Relaxed structures: TiTa

Films of TiTa with (100) faces were cut to different thicknesses. Each has the bulk's composition, and bare surfaces. Indices refer to the conventional cell of the ordered crystal (Cmmm). On the cubic axes of the simpler crystal in which Ti and Ta aren't told apart, (100) is of the type {110}. The in-plane lattice was held at the bulk's, and all atoms relaxed.

The (100) surface of TiTa (Cmmm), 4.6 Å film, relaxed in r2SCAN:
20
Lattice="16.0487 0 0 0 4.6708 0 0 0 15.3144" pbc="T T F"
Ti 8.024 0 6.418
Ti 4.801 0 6.544
Ti 11.247 0 6.544
Ta 0 2.335 6.545
Ti 3.211 2.335 6.543
Ti 12.838 2.335 6.543
Ta 6.388 2.335 6.713
Ta 9.661 2.335 6.713
Ta 1.568 0 6.772
Ta 14.48 0 6.772
Ta 6.456 0 8.543
Ta 9.593 0 8.543
Ta 1.637 2.335 8.602
Ta 14.412 2.335 8.602
Ti 3.223 0 8.771
Ti 12.826 0 8.771
Ti 4.814 2.335 8.771
Ta 8.024 2.335 8.769
Ti 11.235 2.335 8.771
Ti 0 0 8.896

The (100) surface of TiTa (Cmmm), 4.6 Å film, relaxed in PBEsol:
20
Lattice="15.9817 0 0 0 4.6146 0 0 0 15.3144" pbc="T T F"
Ti 7.991 0 6.463
Ta 0 2.307 6.54
Ti 4.793 0 6.578
Ti 11.188 0 6.578
Ti 3.193 2.307 6.569
Ti 12.788 2.307 6.569
Ta 1.566 0 6.743
Ta 14.416 0 6.743
Ta 6.372 2.307 6.706
Ta 9.609 2.307 6.706
Ta 6.425 0 8.572
Ta 9.556 0 8.572
Ta 1.618 2.307 8.608
Ta 14.363 2.307 8.608
Ti 3.197 0 8.737
Ti 12.784 0 8.737
Ti 4.797 2.307 8.745
Ti 11.184 2.307 8.745
Ta 7.991 2.307 8.775
Ti 0 0 8.852

The (100) surface of TiTa (Cmmm), 6.9 Å film, relaxed in r2SCAN (doubtful: the cells may differ in a second way, such as a distortion that only some of them made, so their differences needn't come from the stated change):
30
Lattice="16.0487 0 0 0 4.6708 0 0 0 17.6288" pbc="T T F"
Ti 8.024 0 6.514
Ta 0 2.335 6.54
Ta 1.544 0 6.601
Ti 4.848 0 6.599
Ti 11.2 0 6.599
Ta 14.505 0 6.601
Ti 3.17 2.335 6.559
Ta 6.438 2.335 6.647
Ta 9.611 2.335 6.647
Ti 12.879 2.335 6.559
Ti 0 0 8.814
Ti 3.15 0 8.814
Ta 6.421 0 8.814
Ta 9.627 0 8.814
Ti 12.899 0 8.814
Ta 1.575 2.335 8.814
Ti 4.783 2.335 8.814
Ta 8.024 2.335 8.814
Ti 11.265 2.335 8.814
Ta 14.474 2.335 8.814
Ta 1.544 0 11.027
Ti 4.848 0 11.03
Ti 11.2 0 11.03
Ta 14.505 0 11.027
Ta 6.438 2.335 10.981
Ta 9.611 2.335 10.981
Ti 8.024 0 11.114
Ta 0 2.335 11.088
Ti 3.17 2.335 11.07
Ti 12.879 2.335 11.07

The (100) surface of TiTa (Cmmm), 6.9 Å film, relaxed in PBEsol:
30
Lattice="15.9817 0 0 0 4.6146 0 0 0 17.6288" pbc="T T F"
Ti 7.991 0 6.539
Ta 1.557 0 6.637
Ti 4.821 0 6.622
Ti 11.16 0 6.622
Ta 14.425 0 6.637
Ta 0 2.307 6.57
Ti 3.161 2.307 6.58
Ti 12.82 2.307 6.58
Ta 6.395 2.307 6.663
Ta 9.586 2.307 6.663
Ti 0 0 8.814
Ti 3.168 0 8.814
Ta 6.391 0 8.814
Ta 9.59 0 8.814
Ti 12.814 0 8.814
Ta 1.581 2.307 8.814
Ti 4.764 2.307 8.814
Ta 7.991 2.307 8.814
Ti 11.218 2.307 8.814
Ta 14.4 2.307 8.814
Ta 1.557 0 10.991
Ti 4.821 0 11.007
Ti 11.16 0 11.007
Ta 14.425 0 10.991
Ti 3.161 2.307 11.049
Ta 6.395 2.307 10.966
Ta 9.586 2.307 10.966
Ti 12.82 2.307 11.049
Ti 7.991 0 11.09
Ta 0 2.307 11.059

The (100) surface of TiTa (Cmmm), 9.3 Å film, relaxed in r2SCAN (doubtful: the cells may differ in a second way, such as a distortion that only some of them made, so their differences needn't come from the stated change):
40
Lattice="16.0487 0 0 0 4.6708 0 0 0 19.9432" pbc="T T F"
Ti 8.024 0 6.408
Ti 2.853 2.335 6.403
Ti 13.196 2.335 6.403
Ti 4.551 0 6.527
Ti 11.497 0 6.527
Ta 1.578 0 6.65
Ta 14.471 0 6.65
Ta 6.377 2.335 6.638
Ta 9.672 2.335 6.638
Ta 0 2.335 6.749
Ta 6.335 0 8.556
Ta 9.714 0 8.556
Ti 4.625 2.335 8.647
Ti 11.423 2.335 8.647
Ta 8.024 2.335 8.704
Ti 3.08 0 8.927
Ti 12.969 0 8.927
Ti 0 0 8.986
Ta 1.632 2.335 8.987
Ta 14.417 2.335 8.987
Ti 4.945 0 11.016
Ti 8.024 0 10.957
Ti 11.104 0 11.016
Ta 6.393 2.335 10.956
Ta 9.656 2.335 10.956
Ta 0 2.335 11.239
Ti 3.399 2.335 11.296
Ti 12.65 2.335 11.296
Ta 1.689 0 11.387
Ta 14.359 0 11.387
Ta 8.024 2.335 13.195
Ta 6.447 0 13.293
Ta 9.602 0 13.293
Ta 1.647 2.335 13.305
Ta 14.401 2.335 13.305
Ti 3.473 0 13.416
Ti 12.576 0 13.416
Ti 0 0 13.536
Ti 5.171 2.335 13.54
Ti 10.878 2.335 13.54
